Relaxed structures: AuInO2

One point defect at a time was put into AuInO2: O vacancy; Au-on-In antisite; Au interstitial. The perfect cell has 28 atoms. Its lattice was held, and the atoms relaxed.

A neutral O vacancy in AuInO2 (R-3m), 28-atom cell, relaxed in r2SCAN (VASP):
{"group": "R3", "cell": {"a": 8.796, "c": 18.575}, "sites": [["Au", "3a", 0, 0, 0.5226], ["Au", "9b", 0.043, 0.8098, 0.2407], ["Au", "9b", 0.1405, 0.4282, 0.573], ["In", "3a", 0, 0, 0.0727], ["In", "9b", 0.046, 0.8131, 0.7354], ["In", "9b", 0.1435, 0.4274, 0.078], ["O", "3a", 0, 0, 0.6785], ["O", "9b", 0.0395, 0.8051, 0.1298], ["O", "9b", 0.0467, 0.8154, 0.3518], ["O", "9b", 0.1392, 0.4291, 0.6833], ["O", "9b", 0.1441, 0.4313, 0.463]]}

A neutral O vacancy in AuInO2 (R-3m), 28-atom cell, relaxed in PBEsol (Quantum ESPRESSO):
{"group": "R3", "cell": {"a": 8.733, "c": 18.528}, "sites": [["Au", "3a", 0, 0, 0.5257], ["Au", "9b", 0.0415, 0.8102, 0.2406], ["Au", "9b", 0.14, 0.4291, 0.5729], ["In", "3a", 0, 0, 0.0721], ["In", "9b", 0.0463, 0.8132, 0.7344], ["In", "9b", 0.1446, 0.4287, 0.0793], ["O", "3a", 0, 0, 0.6767], ["O", "9b", 0.0386, 0.8047, 0.1299], ["O", "9b", 0.0464, 0.8156, 0.3516], ["O", "9b", 0.1374, 0.4289, 0.6831], ["O", "9b", 0.1452, 0.4324, 0.4629]]}

A neutral Au-on-In antisite in AuInO2 (R-3m), 28-atom cell, relaxed in r2SCAN (VASP):
{"group": "R-3", "cell": {"a": 8.796, "c": 18.575}, "sites": [["Au", "3a", 0, 0, 0], ["Au", "3b", 0, 0, 0.5], ["Au", "18f", 0.049, 0.8045, 0.6669], ["In", "18f", 0.0475, 0.8093, 0.1669], ["O", "6c", 0, 0, 0.1104], ["O", "18f", 0.0472, 0.8093, 0.7769], ["O", "18f", 0.0497, 0.8024, 0.5579]]}

A neutral Au-on-In antisite in AuInO2 (R-3m), 28-atom cell, relaxed in PBEsol (Quantum ESPRESSO):
{"group": "R-3", "cell": {"a": 8.733, "c": 18.528}, "sites": [["Au", "3a", 0, 0, 0], ["Au", "3b", 0, 0, 0.5], ["Au", "18f", 0.0495, 0.8034, 0.667], ["In", "18f", 0.0478, 0.8094, 0.167], ["O", "6c", 0, 0, 0.1103], ["O", "18f", 0.0474, 0.809, 0.7767], ["O", "18f", 0.0495, 0.8036, 0.5581]]}

A neutral Au interstitial in AuInO2 (R-3m), 28-atom cell, relaxed in PBEsol (Quantum ESPRESSO):
{"group": "P-1", "cell": {"a": 7.973, "b": 7.973, "c": 7.973, "alpha": 66.41, "beta": 66.41, "gamma": 66.41}, "sites": [["Au", "2i", 0.0768, 0.2916, 0.1316], ["Au", "2i", 0.1731, 0.8309, 0.4972], ["Au", "2i", 0.3604, 0.4281, 0.7122], ["Au", "2i", 0.389, 0.9438, 0.1641], ["In", "1g", 0, 0.5, 0.5], ["In", "2i", 0.1455, 0.0728, 0.7883], ["In", "2i", 0.2866, 0.6447, 0.0747], ["In", "2i", 0.4274, 0.2116, 0.3547], ["O", "2i", 0.0361, 0.8207, 0.9719], ["O", "2i", 0.0916, 0.7455, 0.3317], ["O", "2i", 0.1817, 0.399, 0.2484], ["O", "2i", 0.2519, 0.3204, 0.5996], ["O", "2i", 0.3192, 0.9628, 0.5496], ["O", "2i", 0.3845, 0.8856, 0.8892], ["O", "2i", 0.4672, 0.5377, 0.824]]}
